Relaxed structures: KCu4As2

In KCu4As2, one As atom in 8 was replaced by Si, Zn or Sn. All runs used one cell of 28 atoms, in which the atoms and the lattice relaxed.

KCu4As2 (R-3m), relaxed in PBE (Quantum ESPRESSO):
{"group": "R-3m", "cell": {"a": 4.141, "c": 26.136}, "sites": [["As", "6c", 0, 0, 0.2413], ["Cu", "6c", 0, 0, 0.1459], ["Cu", "6c", 0, 0, 0.4467], ["K", "3a", 0, 0, 0]]}

Si substituting for As in KCu4As2 (R-3m), 1 in 8, relaxed in PBE (Quantum ESPRESSO):
{"group": "R3m", "cell": {"a": 8.241, "c": 26.331}, "sites": [["As", "3a", 0, 0, 0.759], ["As", "9b", 0.0009, 0.5004, 0.7583], ["As", "9b", 0.003, 0.5015, 0.2411], ["Cu", "3a", 0, 0, 0.1448], ["Cu", "3a", 0, 0, 0.4417], ["Cu", "3a", 0, 0, 0.5457], ["Cu", "3a", 0, 0, 0.853], ["Cu", "9b", 0.0024, 0.5012, 0.4495], ["Cu", "9b", 0.01, 0.505, 0.1468], ["Cu", "9b", 0.0141, 0.507, 0.8544], ["Cu", "9b", 0.1673, 0.3345, 0.8897], ["K", "3a", 0, 0, 0], ["K", "9b", 0.0019, 0.501, 0.9998], ["Si", "3a", 0, 0, 0.237]]}

Zn substituting for As in KCu4As2 (R-3m), 1 in 8, relaxed in PBE (Quantum ESPRESSO):
{"group": "R3m", "cell": {"a": 8.335, "c": 25.968}, "sites": [["As", "3a", 0, 0, 0.7576], ["As", "9b", 0.0002, 0.5001, 0.7606], ["As", "9b", 0.0041, 0.502, 0.2432], ["Cu", "3a", 0, 0, 0.1324], ["Cu", "3a", 0, 0, 0.4448], ["Cu", "3a", 0, 0, 0.5522], ["Cu", "3a", 0, 0, 0.8513], ["Cu", "9b", 0.0062, 0.5031, 0.8574], ["Cu", "9b", 0.0064, 0.5032, 0.1476], ["Cu", "9b", 0.0065, 0.5032, 0.4482], ["Cu", "9b", 0.0117, 0.5059, 0.5534], ["K", "3a", 0, 0, 0.9991], ["K", "9b", 0.1676, 0.3352, 0.3344], ["Zn", "3a", 0, 0, 0.2283]]}

Sn substituting for As in KCu4As2 (R-3m), 1 in 8, relaxed in PBE (Quantum ESPRESSO):
{"group": "R3m", "cell": {"a": 8.3, "c": 26.61}, "sites": [["As", "3a", 0, 0, 0.7596], ["As", "9b", 0.0002, 0.5001, 0.7595], ["As", "9b", 0.0035, 0.5017, 0.2406], ["Cu", "3a", 0, 0, 0.1466], ["Cu", "3a", 0, 0, 0.4456], ["Cu", "3a", 0, 0, 0.5496], ["Cu", "3a", 0, 0, 0.8507], ["Cu", "9b", 0.0027, 0.5014, 0.1464], ["Cu", "9b", 0.0039, 0.5019, 0.854], ["Cu", "9b", 0.0113, 0.5057, 0.5487], ["Cu", "9b", 0.1672, 0.3344, 0.78], ["K", "3a", 0, 0, 0.9993], ["K", "9b", 0.1715, 0.343, 0.3375], ["Sn", "3a", 0, 0, 0.2482]]}
